Relaxed structures: NiSi2

Hydrostatic pressure was applied to NiSi2. The atoms and the lattice relaxed at each pressure.

NiSi2 (Fm-3m), at 3 GPa, relaxed in PBEsol (VASP):
{"group": "Fm-3m", "cell": {"a": 5.359}, "sites": [["Ni", "4a", 0, 0, 0], ["Si", "8c", 0.25, 0.25, 0.25]]}

NiSi2 (Fm-3m), at 9 GPa, relaxed in PBEsol (VASP):
{"group": "Fm-3m", "cell": {"a": 5.301}, "sites": [["Ni", "4a", 0, 0, 0], ["Si", "8c", 0.25, 0.25, 0.25]]}
